Orthorhombic LaNiZnSi from first principles

The starting structure is that of LaNiGa2 (Cmmm), with Ga replaced by equal parts of Zn and Si in one ordered arrangement.

How was it computed?
Structure relaxed by PBE in a DFT program. Relaxed separately: the machine-learned potential MACE-MPA-0.

Computing times, on virtual CPUs of a shared Intel Xeon (Granite Rapids) server
Method | k-points | One run
PBE | 9×9×9 | 62 s on 4 CPUs
r2SCAN | 9×9×9 | 4 min on 1 CPU
MACE-MPA-0 | n/a | under 1 s on 1 CPU
One run is the wall time to compute the 8-atom cell from scratch, at fixed geometry with those k-points, plus any analysis of its bands, orbitals and charges, which differs between methods.

The density of states is a broadened average over interpolated bands, and can be 20% or more from the value at the Fermi level itself. The properties listed below are for a state with no moment on Ni.

Where are the atoms?
{"space_group": "Cmmm (No. 65)", "abc_angstrom": [4.16, 16.94, 4.336], "angles": [90, 90, 90], "sites": [["Si", "4j", 0, 0.2907, 0.5], ["Ni", "4j", 0, 0.426, 0.5], ["Zn", "2b", 0, 0.5, 0], ["Zn", "2d", 0, 0, 0.5], ["La", "4i", 0, 0.1493, 0]]}

What does the calculation predict?
Property | Method and value
Formation energy (eV/atom) | PBE gives −0.583, MACE-MPA-0 gives −0.612
Volume per atom (Å³) | PBE gives 19.10, MACE-MPA-0 gives 19.10
Bulk modulus (GPa) | PBE gives 90, MACE-MPA-0 gives 81
Density of states at E_F (states/eV per atom) | PBE gives 0.78
Shear modulus (GPa) | PBE gives 38, MACE-MPA-0 gives 42
Highest phonon at Γ (cm⁻¹) | PBE gives 355, MACE-MPA-0 gives 311

It has no band gap in PBE.

What is known of its stability?
At 0 K, PBE finds no imaginary vibration at the zone centre.